Crystal record: ZrGeSeTe3 (Cmc21)

The starting structure is a calculated one from the Open Quantum Materials Database.

Method
HSE06+D3: hybrid DFT (VASP), gave the structure
r2SCAN+D3(BJ): meta-GGA DFT (our DFT code), relaxed for itself
HISS+SOC: hybrid DFT (our DFT code), at the HSE06+D3 geometry

Computing times, on virtual CPUs of a shared AMD EPYC server
Method | k-points | One run
HSE06+D3 (VASP) | 5×5×2 | not given
r2SCAN+D3(BJ) (our DFT code) | 6×6×2 | 2.3 min on 1 CPU
r2SCAN-L (VASP) | 6×6×2 | not given
r2SCAN+D3(BJ)-ATM (our DFT code) | 6×6×2 | 86 s on 4 CPUs
HISS+SOC (our DFT code) | 5×5×2 | 6.2 min on 16 CPUs
One run is the wall time to compute the 12-atom cell from scratch, at fixed geometry with those k-points, plus any analysis of its bands, orbitals and charges, which differs between methods. Semilocal runs correct the energies, forces and stresses of HSE06+D3 (VASP) and HISS+SOC (our DFT code) for a coarse k-mesh, and a single run's time leaves them out.

HSE06+D3 (VASP): In tests on layered crystals, this functional mostly had a layer's own lattice within 1%, but put the layers 2 to 3% too far apart. HISS is a doubly range-separated hybrid on PBE, with exact exchange only at middle range. The HSE06+D3 k-mesh is coarse, which can put its gap about 0.05 eV off.

Structure
The crystal is orthorhombic (Cmc21). Its primitive cell in extended XYZ format, in Å:
12
Lattice="-3.9273 0 0 -1.9637 8.5895 0 0 0 -10.409" pbc="T T T"
Ge -3.927 4.718 -8.42
Ge -1.964 3.871 -3.215
Se -3.927 4.14 -6.017
Se -1.964 4.45 -0.813
Zr -3.927 2.69 -10.405
Zr -1.964 5.899 -5.2
Te -3.927 2.099 -2.98
Te -1.964 6.491 -8.185
Te -3.927 6.689 -3.105
Te -1.964 1.901 -8.309
Te -3.927 8.095 -5.426
Te -1.964 0.494 -0.222

Zr has 1 Ge at 2.84, 2 Se at 2.76 and 5 Te at 2.95 to 3.04 Å.

Stability
At 0 K, the machine-learned potential PET-MAD-S 1.6+D3(BJ) finds no imaginary vibration in a supercell of 24 atoms.

Properties
Property | Method and value
Band gap (eV) | HSE06+D3 gives 1.04, r2SCAN+D3(BJ) gives 0.63, HISS+SOC gives 1.15
Formation energy (eV/atom) | r2SCAN+D3(BJ) gives −0.701
Volume per atom (Å³) | HSE06+D3 gives 29.26, r2SCAN+D3(BJ) gives 29.08
Harmonic-mean electron mass (m_e) | r2SCAN+D3(BJ) gives 0.437, HISS+SOC gives 0.460
Harmonic-mean hole mass (m_e) | r2SCAN+D3(BJ) gives 0.52, HISS+SOC gives 0.49

In HSE06+D3 the gap is indirect; the conduction edge is mainly Zr d and Te p.